Tetragonal Ag3AuIn8 from first principles

This crystal was derived from AgIn2 (I4/mcm) by replacing 25% of the Ag by Au in an ordered pattern.

The geometry is from PBEsol (420 eV cutoff) under symmetry constraints. Values from the hybrid HSE06, the machine-learned potential PET-OMat-S and r2SCAN follow a separate relaxation.

Computing times, on virtual CPUs of a shared AMD EPYC server
Method | k-points | One run
PBEsol | 5×4×4 | 45 s on 1 CPU
r2SCAN | 5×4×4 | 44 s on 1 CPU
HSE03 | 5×4×4 | 65 s on 6 CPUs
HSE06 | 5×4×4 | 83 s on 6 CPUs
PET-OMat-S | n/a | under 1 s on 1 CPU
One run is the wall time to compute the 12-atom cell from scratch, at fixed geometry with those k-points, plus any analysis of its bands, orbitals and charges, which differs between methods.

PBEsol: This metal's shear constants change too much with the k-mesh or smearing to give. HSE06 tends to make a metal's bands too wide and its moments too large, so a GGA is often nearer to measurement. The density of states is a broadened average over interpolated bands, and can be 20% or more from the value at the Fermi level itself.

The crystal is tetragonal (P422). Its primitive cell in POSCAR format:
Ag3AuIn8
1.0
0 0 5.6931
-6.7672 0 0
0 -6.7672 0
Au Ag In
1 3 8
Direct
0.25 0 0
0.75 0.5 0.5
0.75 0 0
0.25 0.5 0.5
0.0008 0.8455 0.3449
0.4992 0.3449 0.8455
0.4992 0.6551 0.1545
0.0008 0.1545 0.6551
0.0008 0.6551 0.8455
0.4992 0.1545 0.3449
0.4992 0.8455 0.6551
0.0008 0.3449 0.1545

Method | Formation energy (eV/atom) | Volume per atom (Å³) | Bulk modulus (GPa) | Density of states within 0.4 eV of E_F (states/eV per atom)
PBEsol | −0.092 | 21.73 | 69 | 0.35
HSE06 | −0.091 | 22.61 | 59 | 0.31
PET-OMat-S | −0.072 | 23.40 | 53 | n/a
r2SCAN | −0.086 | 22.35 | 63 | 0.34

It has no band gap in PBEsol, and the states at the Fermi level are mainly In p. It has none in HSE03 or HSE06 either. With 7×6×6 k-points in place of 5×4×4, PBEsol gives a density of states within 0.4 eV of E_F of 0.38 states/eV per atom.

At 0 K, PBEsol finds no imaginary vibration at the zone centre. Its PBEsol energy of mixing from AgIn2 and AuIn2 in the I4/mcm structure is −4 meV/atom.